ScHf4Cu (P4/mmm)

This crystal was modelled from ScZr4Cu (P4/mmm) by replacing Zr by Hf.

r2SCAN: meta-GGA DFT (our DFT code), gave the structure
PBEsol: plane-wave DFT (our DFT code), relaxed for itself

Computing times, on virtual CPUs of a shared AMD EPYC server
Method | k-points | One run
r2SCAN (our DFT code) | 13×13×3 | 58 s on 1 CPU
PBEsol (our DFT code) | 13×13×3 | 36 s on 1 CPU
r2SCAN+SOC (our DFT code) | 13×13×3 | 76 s on 2 CPUs
MS0 (VASP) | 13×13×3 | not given
HSE06 (our DFT code) | 11×11×3 | 35 s on 8 CPUs
HSE03 (our DFT code) | 11×11×3 | 32 s on 8 CPUs
One run is the wall time to compute the 6-atom cell from scratch, at fixed geometry with those k-points, plus any analysis of its bands, orbitals and charges, which differs between methods.

The plasma energy is the unscreened one, from the bands' slopes on the Fermi surface, which was sampled on a fine grid of its own, and not on the k-mesh. It is not the plasmon's energy, which is shifted by transitions between bands. Among metals that have been measured, Drude fits to optical data mostly come within 10% of such values for simple and noble metals. They are up to about 40% lower for transition metals and their compounds, and lower still for strongly correlated ones. The mean over directions is a root mean square. Spin-orbit coupling can matter with Hf: in tests on metals with 5d elements, it lowered the plasma energy by 5% typically and 17% at most. The resistivity is only the part that phonons cause in a perfect, ordered crystal, by the Boltzmann equation with harmonic phonons and no thermal expansion. In tests, half of 74 compounds measured 1.1 to 2 times r2SCAN's value, or 1.2 to 2.1 times PBEsol's, in part from their defects. A quarter measured more, carbides often several times as much, and a few about a third less than was computed. Spin-orbit coupling is left out, and can matter with Hf: in tests with Ta, W, Re, Ir and Pt, leaving it out put the resistivity 4 to 36% low. With a mean free path under about 3 nm a real metal's resistivity begins to saturate. That is left out, and may be why PBEsol puts titanium's and vanadium's about 25% high. Vanadium's is 60% high in r2SCAN, which makes its coupling too strong. The mean over directions is the inverse of the mean conductivity, and is near a polycrystal's value.

The crystal is tetragonal, P4/mmm (No. 123), with a = 3.124 Å, c = 12.949 Å. Its sites are Sc 1a (0, 0, 0); Cu 1d (1/2, 1/2, 1/2); Hf 2g (0, 0, 0.3642), 2h (1/2, 1/2, 0.2001).

At 0 K, r2SCAN finds no imaginary vibration in a supercell of 192 atoms.

Property | r2SCAN | PBEsol
Formation energy (eV/atom) | −0.032 | −0.040
Volume per atom (Å³) | 21.06 | 20.08
Resistivity from phonons at 300 K (mean over directions), in μΩ cm | 74.4 | 85.9
Drude plasma energy (mean over directions), in eV | 2.89 | 3.22

It has no band gap in r2SCAN, and the states at the Fermi level are mainly Hf d and Sc d. It has none in HSE06 or HSE03 either.